Relaxed structures: Li6NbAsO8

A uniaxial stress strained Li6NbAsO8 along [010]. Positive strain is tensile. Indices refer to the conventional cell of the ordered crystal (P2). The atoms and the rest of the lattice relaxed, so that the only stress is the imposed one.

Li6NbAsO8 (P2), +1% uniaxial strain along [010], relaxed in PBEsol (Quantum ESPRESSO):
{"group": "P2", "cell": {"a": 4.988, "b": 5.996, "c": 5.06, "beta": 108.86}, "sites": [["As", "1c", 0.5, 0.8486, 0], ["Li", "1a", 0, 0.6318, 0], ["Li", "1b", 0, 0.4392, 0.5], ["Li", "1b", 0, 0.8599, 0.5], ["Li", "1c", 0.5, 0.392, 0], ["Li", "1d", 0.5, 0.1197, 0.5], ["Li", "1d", 0.5, 0.6153, 0.5], ["Nb", "1a", 0, 0.1522, 0], ["O", "2e", 0.2229, 0.3568, 0.2552], ["O", "2e", 0.2599, 0.0882, 0.7816], ["O", "2e", 0.2668, 0.8814, 0.2194], ["O", "2e", 0.2739, 0.6443, 0.7695]]}

Li6NbAsO8 (P2), +2% uniaxial strain along [010], relaxed in PBEsol (Quantum ESPRESSO):
{"group": "P2", "cell": {"a": 4.972, "b": 6.056, "c": 5.043, "beta": 108.5}, "sites": [["As", "1c", 0.5, 0.8485, 0], ["Li", "1a", 0, 0.632, 0], ["Li", "1b", 0, 0.4424, 0.5], ["Li", "1b", 0, 0.86, 0.5], ["Li", "1c", 0.5, 0.3945, 0], ["Li", "1d", 0.5, 0.1191, 0.5], ["Li", "1d", 0.5, 0.6165, 0.5], ["Nb", "1a", 0, 0.1519, 0], ["O", "2e", 0.2226, 0.3551, 0.2545], ["O", "2e", 0.2604, 0.0859, 0.7813], ["O", "2e", 0.2657, 0.8814, 0.22], ["O", "2e", 0.2744, 0.6452, 0.7699]]}

Li6NbAsO8 (P2), +3% uniaxial strain along [010], relaxed in PBEsol (Quantum ESPRESSO):
{"group": "P2", "cell": {"a": 4.957, "b": 6.115, "c": 5.027, "beta": 108.18}, "sites": [["As", "1c", 0.5, 0.8483, 0], ["Li", "1a", 0, 0.6324, 0], ["Li", "1b", 0, 0.4453, 0.5], ["Li", "1b", 0, 0.8602, 0.5], ["Li", "1c", 0.5, 0.3972, 0], ["Li", "1d", 0.5, 0.1185, 0.5], ["Li", "1d", 0.5, 0.6185, 0.5], ["Nb", "1a", 0, 0.1514, 0], ["O", "2e", 0.2222, 0.3532, 0.254], ["O", "2e", 0.2607, 0.0835, 0.7811], ["O", "2e", 0.2648, 0.8814, 0.2206], ["O", "2e", 0.2749, 0.6459, 0.7702]]}

Li6NbAsO8 (P2), +3% uniaxial strain along [010], other dimensions held, relaxed in PBEsol (Quantum ESPRESSO):
{"group": "P2", "cell": {"a": 5.005, "b": 6.115, "c": 5.079, "beta": 109.23}, "sites": [["As", "1c", 0.5, 0.8494, 0], ["Li", "1a", 0, 0.6322, 0], ["Li", "1b", 0, 0.4423, 0.5], ["Li", "1b", 0, 0.8602, 0.5], ["Li", "1c", 0.5, 0.3966, 0], ["Li", "1d", 0.5, 0.1186, 0.5], ["Li", "1d", 0.5, 0.6213, 0.5], ["Nb", "1a", 0, 0.15, 0], ["O", "2e", 0.2214, 0.3523, 0.2548], ["O", "2e", 0.258, 0.0842, 0.7828], ["O", "2e", 0.2685, 0.8815, 0.2189], ["O", "2e", 0.2741, 0.6466, 0.7698]]}
